SrCo2CSe (I4mm)

The starting structure is that of SrCo2P2 (I4/mmm), with P replaced by equal parts of C and Se in one ordered arrangement.

Structure relaxed by PBE in the program Quantum ESPRESSO. Relaxed separately: the machine-learned potential PET-OMat-S.

Computing times, on virtual CPUs of a shared server
Method | k-points | One run
PBE (Quantum ESPRESSO) | 10×10×10 | 86 s on 8 CPUs
PET-OMat-S | n/a | under 1 s on 1 CPU
One run is the wall time to compute the 5-atom cell from scratch, at fixed geometry with those k-points, plus any analysis of its bands, orbitals and charges, which differs between methods.

The density of states is a broadened average over interpolated bands, and can be 20% or more from the value at the Fermi level itself. The formation energy's elemental references include diamond-cubic C. The spins were started parallel, and another order may lie lower.

The crystal is tetragonal (I4mm). Its primitive cell in extended XYZ format, in Å:
5
Lattice="0 -3.6103 0 -3.6103 0 0 1.8051 -1.8051 -5.9092" pbc="T T T"
C -1.805 -1.805 -1.997
Co -1.805 -3.61 -2.698
Co 0 -1.805 -2.698
Se 0 -3.61 -4.268
Sr 0 -3.61 -0.157

At 0 K, PBE in the program VASP finds no imaginary vibration at the zone centre.

Property | Method and value
Formation energy (eV/atom) | PBE gives −0.264, PET-OMat-S gives −0.318
Spin moment per atom (μB) | PBE gives 0.06
Volume per atom (Å³) | PBE gives 15.40, PET-OMat-S gives 15.50
Bulk modulus (GPa) | PET-OMat-S gives 83
Density of states at E_F (states/eV per atom) | PBE gives 0.75
Highest phonon at Γ (cm⁻¹) | PET-OMat-S gives 461

It has no band gap in PBE, and the states at the Fermi level are mainly Co d.